Computed properties of CrRh2 (Immm)

This crystal was built from MoRh2 (Immm) by replacing Mo by Cr.

We optimised the atoms and lattice with plane-wave r2SCAN, keeping the symmetry. For comparison we relaxed it with the hybrid HSE06, PBEsol and the machine-learned potential MACE-MPA-0.

Computing times, on virtual CPUs of a shared Intel Xeon server
Method | k-points | One run
r2SCAN | 14×14×14 | 89 s on 1 CPU
PBEsol | 14×14×14 | 67 s on 1 CPU
r2SCAN+rVV10 | 14×14×14 | 77 s on 1 CPU
HSE06 | 11×11×11 | 63 s on 4 CPUs
MACE-MPA-0 | n/a | under 1 s on 1 CPU
One run is the wall time to compute the 3-atom cell from scratch, at fixed geometry with those k-points, plus any analysis of its bands, orbitals and charges, which differs between methods.

The properties listed below are for a state without spin. A further run found that under PBEsol a magnetic state lies lower, so the missing moment comes from the set-up and isn't that functional's prediction. Bulk CrRh2 was computed without spin, since parallel spins gain little or nothing in it. At its relaxed geometry under PBEsol, an antiparallel start keeps its moments and ends about 20 meV per magnetic atom lower, so the moment, gap and stability given are not the ground state's. HSE06 tends to make a metal's bands too wide and its moments too large, so a GGA is often nearer to measurement. The density of states is a broadened average over interpolated bands, and can be 20% or more from the value at the Fermi level itself. A review of the runs doubts the highest phonon at Γ, volume per atom, density of states and formation energy from r2SCAN and r2SCAN+rVV10, as a missing or small moment may come from starting with too little spin, or none.

data_CrRh2
_symmetry_space_group_name_H-M 'Immm'
_symmetry_Int_Tables_number 71
_cell_length_a 2.642
_cell_length_b 3.654
_cell_length_c 8.078
_cell_angle_alpha 90
_cell_angle_beta 90
_cell_angle_gamma 90
loop_
_atom_site_label
_atom_site_fract_x
_atom_site_fract_y
_atom_site_fract_z
Cr1 0 0 0
Rh1 0 0 0.3392

At 0 K, r2SCAN finds no imaginary vibration at the zone centre. In r2SCAN it is unstable against its elements, as long as it has no moment.

Formation energy (eV/atom): r2SCAN gives 0.061, HSE06 gives 0.355, PBEsol gives −0.046, MACE-MPA-0 gives −0.050
Volume per atom (Å³): r2SCAN gives 12.99, HSE06 gives 12.81, PBEsol gives 12.81, MACE-MPA-0 gives 13.48
Bulk modulus (GPa): HSE06 gives 286, PBEsol gives 291, MACE-MPA-0 gives 228
Density of states at E_F (states/eV per atom): r2SCAN gives 1.21, HSE06 gives 0.78, PBEsol gives 1.26
Shear modulus (GPa): HSE06 gives 128, PBEsol gives 139, MACE-MPA-0 gives 123
Debye temperature from elasticity (K): HSE06 gives 483, PBEsol gives 501, MACE-MPA-0 gives 475
Highest phonon at Γ (cm⁻¹): r2SCAN gives 238, HSE06 gives 250, PBEsol gives 240, MACE-MPA-0 gives 200

It has no band gap in r2SCAN, and the states at the Fermi level are mainly Rh d and Cr d. It has none in HSE06 either.